Relaxed structures: BaRh2Si2

The amount of Co in BaRh2Si2 was varied, by putting it in place of one Rh atom (site 2 of 2) in cells of 40 and 20 atoms. In each cell the atoms and the lattice relaxed.

BaRh2Si2 (P21/c), relaxed in r2SCAN:
{"group": "P2_1/c", "cell": {"a": 7.923, "b": 6.718, "c": 7.685, "beta": 91.36}, "sites": [["Ba", "4e", 0.2357, 0.1146, 0.4951], ["Rh", "4e", 0.1391, 0.6676, 0.6721], ["Rh", "4e", 0.3786, 0.6029, 0.3864], ["Si", "4e", 0.0751, 0.5782, 0.3733], ["Si", "4e", 0.4359, 0.6512, 0.6848]]}

BaRh2Si2 (P21/c), relaxed in PBEsol:
{"group": "P2_1/c", "cell": {"a": 7.893, "b": 6.64, "c": 7.637, "beta": 91.61}, "sites": [["Ba", "4e", 0.2349, 0.115, 0.4951], ["Rh", "4e", 0.1406, 0.6676, 0.6718], ["Rh", "4e", 0.3773, 0.6026, 0.388], ["Si", "4e", 0.0742, 0.5778, 0.3719], ["Si", "4e", 0.4381, 0.6512, 0.687]]}

BaRh2Si2 (P21/c), relaxed in r2SCAN+SOC:
{"group": "P2_1/c", "cell": {"a": 7.924, "b": 6.716, "c": 7.684, "beta": 91.37}, "sites": [["Ba", "4e", 0.2358, 0.1148, 0.4951], ["Rh", "4e", 0.1391, 0.6678, 0.672], ["Rh", "4e", 0.3785, 0.6029, 0.3863], ["Si", "4e", 0.0751, 0.5781, 0.3732], ["Si", "4e", 0.4358, 0.6511, 0.6848]]}

BaRh2Si2 (P21/c), relaxed in HSE06:
{"group": "P2_1/c", "cell": {"a": 7.902, "b": 6.671, "c": 7.656, "beta": 91.28}, "sites": [["Ba", "4e", 0.2352, 0.1137, 0.494], ["Rh", "4e", 0.1398, 0.6687, 0.6727], ["Rh", "4e", 0.3786, 0.6017, 0.3871], ["Si", "4e", 0.0759, 0.5773, 0.3742], ["Si", "4e", 0.4359, 0.6527, 0.6847]]}

Co substituting for Rh (site 2 of 2) in BaRh2Si2 (P21/c), 6.25% Co, relaxed in r2SCAN:
40
Lattice="0.1941 6.6809 -7.6466 0.1676 -6.7114 -7.6735 -7.9218 -6.7119 -0.0055" pbc="T T T"
Si -3.217 -4.31 -12.926
Co -4.65 -2.695 -12.344
Ba -5.763 -5.962 -11.524
Ba -1.594 -0.795 -11.451
Rh -2.776 -4.056 -10.634
Si -0.366 -3.889 -10.533
Si -0.327 2.796 -10.519
Rh -6.589 -8.954 -10.183
Rh -6.569 -2.252 -10.19
Si -4.241 -2.329 -10.16
Si -3.254 -5.723 -9.08
Si -3.223 0.992 -9.064
Rh -0.91 -5.593 -8.996
Rh -0.876 1.1 -8.967
Si -7.115 -7.265 -8.613
Si -7.115 -0.557 -8.634
Rh -4.719 -7.438 -8.501
Rh -4.712 -0.713 -8.543
Ba -5.888 -10.838 -7.699
Ba -5.864 -4.131 -7.717
Ba -1.695 -2.595 -7.635
Ba -1.66 4.099 -7.63
Rh -2.853 -6.052 -6.784
Rh -2.851 0.699 -6.771
Si -0.452 -6.189 -6.705
Si -0.439 0.516 -6.671
Rh -6.661 -7.851 -6.323
Rh -6.66 -1.152 -6.348
Si -4.313 -7.797 -6.181
Si -4.316 -1.021 -6.244
Si -3.327 -4.383 -5.254
Rh -0.978 -4.491 -5.16
Rh -1.01 2.232 -5.14
Si -7.151 -9.591 -4.818
Si -7.214 -2.853 -4.804
Rh -4.809 -2.68 -4.703
Ba -5.955 -5.945 -3.882
Ba -1.759 -0.788 -3.803
Rh -2.921 -4.044 -2.966
Si -4.411 -2.348 -2.412

Co substituting for Rh (site 2 of 2) in BaRh2Si2 (P21/c), 6.25% Co, relaxed in PBEsol:
40
Lattice="0.2104 6.6009 -7.5979 0.1842 -6.6317 -7.6251 -7.8933 -6.6318 0.0119" pbc="T T T"
Si -3.192 -4.252 -12.856
Co -4.619 -2.666 -12.241
Ba -5.72 -5.89 -11.438
Ba -1.554 -0.788 -11.374
Rh -2.733 -4.007 -10.573
Si -0.335 -3.84 -10.454
Si -0.295 2.763 -10.442
Rh -6.53 -8.849 -10.105
Si -4.186 -2.298 -10.07
Rh -6.511 -2.226 -10.113
Si -3.24 -5.655 -9.031
Si -3.209 0.982 -9.015
Rh -0.902 -5.528 -8.935
Rh -0.866 1.084 -8.905
Si -7.076 -7.177 -8.551
Si -7.077 -0.547 -8.574
Rh -4.687 -0.703 -8.466
Rh -4.693 -7.35 -8.421
Ba -5.833 -4.085 -7.654
Ba -5.86 -10.711 -7.637
Ba -1.667 -2.561 -7.584
Ba -1.626 4.051 -7.582
Si -0.43 -6.12 -6.652
Rh -2.818 -5.986 -6.746
Rh -2.815 0.692 -6.733
Si -0.417 0.507 -6.615
Rh -6.61 -7.756 -6.266
Rh -6.608 -1.138 -6.295
Si -4.269 -1.009 -6.178
Si -4.265 -7.711 -6.115
Si -3.32 -4.332 -5.231
Rh -0.975 -4.436 -5.125
Rh -1.008 2.209 -5.104
Si -7.122 -9.482 -4.781
Si -7.184 -2.82 -4.767
Rh -4.792 -2.65 -4.65
Ba -5.931 -5.871 -3.844
Ba -1.736 -0.781 -3.775
Rh -2.892 -3.994 -2.955
Si -4.373 -2.321 -2.37

Co substituting for Rh (site 2 of 2) in BaRh2Si2 (P21/c), 6.25% Co, relaxed in HSE06:
40
Lattice="0.1894 6.6307 -7.6188 0.1612 -6.6587 -7.6437 -7.9057 -6.6613 -0.0099" pbc="T T T"
Si -3.221 -4.277 -12.878
Co -4.652 -2.681 -12.293
Ba -5.76 -5.919 -11.489
Ba -1.594 -0.785 -11.404
Rh -2.779 -4.015 -10.599
Si -0.379 -3.851 -10.499
Si -0.338 2.781 -10.487
Rh -6.555 -2.229 -10.154
Rh -6.576 -8.878 -10.143
Si -4.241 -2.298 -10.133
Si -3.254 -5.671 -9.046
Rh -0.922 -5.541 -8.967
Si -3.22 0.995 -9.032
Rh -0.886 1.099 -8.939
Si -7.101 -7.204 -8.576
Si -7.102 -0.548 -8.601
Rh -4.715 -7.375 -8.462
Rh -4.709 -0.698 -8.51
Ba -5.885 -10.749 -7.678
Ba -5.862 -4.091 -7.701
Ba -1.691 -2.58 -7.598
Ba -1.658 4.062 -7.595
Rh -2.851 -6.014 -6.765
Rh -2.85 0.687 -6.754
Si -0.462 -6.145 -6.687
Si -0.448 0.509 -6.653
Rh -6.644 -7.798 -6.296
Rh -6.645 -1.15 -6.326
Si -4.308 -7.752 -6.157
Si -4.314 -1.018 -6.224
Si -3.324 -4.361 -5.234
Rh -0.987 -4.464 -5.144
Rh -1.018 2.21 -5.125
Si -7.13 -9.527 -4.797
Si -7.195 -2.836 -4.784
Rh -4.802 -2.667 -4.683
Ba -5.95 -5.908 -3.882
Ba -1.752 -0.775 -3.784
Rh -2.916 -4.005 -2.962
Si -4.404 -2.32 -2.408

Co substituting for Rh (site 2 of 2) in BaRh2Si2 (P21/c), 12.5% Co, relaxed in r2SCAN:
20
Lattice="0.0274 6.6786 0.0258 -0.182 0.0292 7.6444 7.883 0.0327 -0.0097" pbc="T T T"
Ba 6.048 4.132 0.022
Rh 4.854 0.715 0.892
Si 7.261 0.561 0.973
Rh 1.102 5.56 1.356
Si 3.443 5.635 1.504
Si 4.337 2.43 2.395
Rh 6.711 2.272 2.502
Si 0.604 3.825 2.86
Co 2.911 4.048 2.981
Ba 1.801 0.79 3.786
Ba 5.976 5.946 3.867
Rh 4.782 2.703 4.682
Si 7.187 2.864 4.779
Rh 0.991 4.487 5.138
Si 3.315 4.423 5.163
Si 4.3 1.045 6.239
Rh 6.641 1.168 6.321
Si 0.467 6.17 6.716
Rh 2.862 6.006 6.819
Ba 1.691 2.626 7.611

Co substituting for Rh (site 2 of 2) in BaRh2Si2 (P21/c), 12.5% Co, relaxed in PBEsol:
20
Lattice="0.0277 6.5996 0.0266 -0.1986 0.03 7.5947 7.854 0.0328 -0.0274" pbc="T T T"
Ba 6.034 4.087 0.005
Rh 4.842 0.706 0.866
Si 7.237 0.55 0.962
Rh 1.11 5.497 1.347
Si 3.447 5.563 1.506
Si 4.299 2.408 2.349
Rh 6.669 2.249 2.471
Si 0.588 3.775 2.829
Co 2.881 3.999 2.969
Ba 1.784 0.784 3.756
Ba 5.955 5.875 3.83
Rh 4.763 2.673 4.627
Si 7.157 2.832 4.742
Rh 0.987 4.435 5.099
Si 3.308 4.376 5.137
Si 4.252 1.035 6.173
Rh 6.588 1.153 6.268
Si 0.445 6.099 6.662
Rh 2.827 5.935 6.784
Ba 1.659 2.593 7.556

Co substituting for Rh (site 2 of 2) in BaRh2Si2 (P21/c), 12.5% Co, relaxed in r2SCAN+SOC:
20
Lattice="0.0273 6.6758 0.0255 -0.1828 0.0289 7.645 7.8848 0.0326 -0.0105" pbc="T T T"
Ba 6.049 4.131 0.02
Rh 4.855 0.715 0.891
Si 7.263 0.56 0.972
Rh 1.103 5.557 1.356
Si 3.443 5.632 1.504
Si 4.337 2.429 2.395
Rh 6.712 2.27 2.502
Si 0.603 3.824 2.86
Co 2.911 4.046 2.981
Ba 1.801 0.789 3.787
Ba 5.976 5.943 3.865
Rh 4.783 2.702 4.681
Si 7.189 2.863 4.778
Rh 0.991 4.486 5.137
Si 3.315 4.42 5.163
Si 4.3 1.044 6.239
Rh 6.642 1.168 6.321
Si 0.466 6.167 6.716
Rh 2.861 6.003 6.819
Ba 1.691 2.624 7.612

Co substituting for Rh (site 2 of 2) in BaRh2Si2 (P21/c), 12.5% Co, relaxed in HSE06:
20
Lattice="0.0285 6.6282 0.0225 -0.1749 0.0253 7.6131 7.8641 0.0338 -0.0028" pbc="T T T"
Ba 6.04 4.096 0.034
Rh 4.841 0.703 0.887
Si 7.24 0.554 0.967
Rh 1.109 5.511 1.355
Si 3.437 5.581 1.503
Si 4.326 2.409 2.389
Rh 6.69 2.248 2.492
Si 0.617 3.787 2.853
Co 2.905 4.01 2.976
Ba 1.8 0.778 3.764
Ba 5.97 5.902 3.857
Rh 4.773 2.69 4.663
Si 7.169 2.846 4.757
Si 3.31 4.399 5.135
Rh 1 4.457 5.12
Si 4.296 1.042 6.218
Rh 6.624 1.163 6.293
Si 0.477 6.124 6.694
Rh 2.862 5.963 6.798
Ba 1.691 2.611 7.575
